Relaxed structures: BaSrHf2O6

Biaxial strain was applied to BaSrHf2O6 in the (100) plane. Positive strain is tensile. The atoms and the rest of the lattice relaxed, so that the only stress is the imposed one.

BaSrHf2O6 (Pmm2), +1% biaxial strain in the (100) plane, relaxed in PBE (Quantum ESPRESSO) (doubtful):
{"group": "Pmm2", "cell": {"a": 4.16, "b": 8.442, "c": 4.221}, "sites": [["Ba", "1c", 0.5, 0, 0.4264], ["Hf", "2g", 0, 0.2536, 0.9267], ["O", "1a", 0, 0, 0.929], ["O", "1b", 0, 0.5, 0.9344], ["O", "2g", 0, 0.2569, 0.4292], ["O", "2h", 0.5, 0.256, 0.9319], ["Sr", "1d", 0.5, 0.5, 0.4147]]}

BaSrHf2O6 (Pmm2), +2% biaxial strain in the (100) plane, relaxed in PBE (Quantum ESPRESSO) (doubtful):
{"group": "Pmm2", "cell": {"a": 4.141, "b": 8.526, "c": 4.263}, "sites": [["Ba", "1c", 0.5, 0, 0.4197], ["Hf", "2g", 0, 0.2535, 0.922], ["O", "1a", 0, 0, 0.9307], ["O", "1b", 0, 0.5, 0.9475], ["O", "2g", 0, 0.2565, 0.4332], ["O", "2h", 0.5, 0.2556, 0.9451], ["Sr", "1d", 0.5, 0.5, 0.3815]]}

BaSrHf2O6 (Pmm2), +3% biaxial strain in the (100) plane, relaxed in PBE (Quantum ESPRESSO) (doubtful):
{"group": "Pmm2", "cell": {"a": 4.12, "b": 8.61, "c": 4.305}, "sites": [["Ba", "1c", 0.5, 0, 0.4133], ["Hf", "2g", 0, 0.2535, 0.9181], ["O", "1a", 0, 0, 0.9311], ["O", "1b", 0, 0.5, 0.9516], ["O", "2g", 0, 0.2562, 0.4367], ["O", "2h", 0.5, 0.2553, 0.9543], ["Sr", "1d", 0.5, 0.5, 0.3657]]}

BaSrHf2O6 (Pmm2), +3% biaxial strain in the (100) plane, other dimensions held, relaxed in PBE (Quantum ESPRESSO) (doubtful):
{"group": "Pmm2", "cell": {"a": 4.18, "b": 8.61, "c": 4.305}, "sites": [["Ba", "1c", 0.5, 0, 0.4155], ["Hf", "2g", 0, 0.2534, 0.9199], ["O", "1a", 0, 0, 0.933], ["O", "1b", 0, 0.5, 0.9542], ["O", "2g", 0, 0.2556, 0.4369], ["O", "2h", 0.5, 0.2556, 0.9497], ["Sr", "1d", 0.5, 0.5, 0.3644]]}
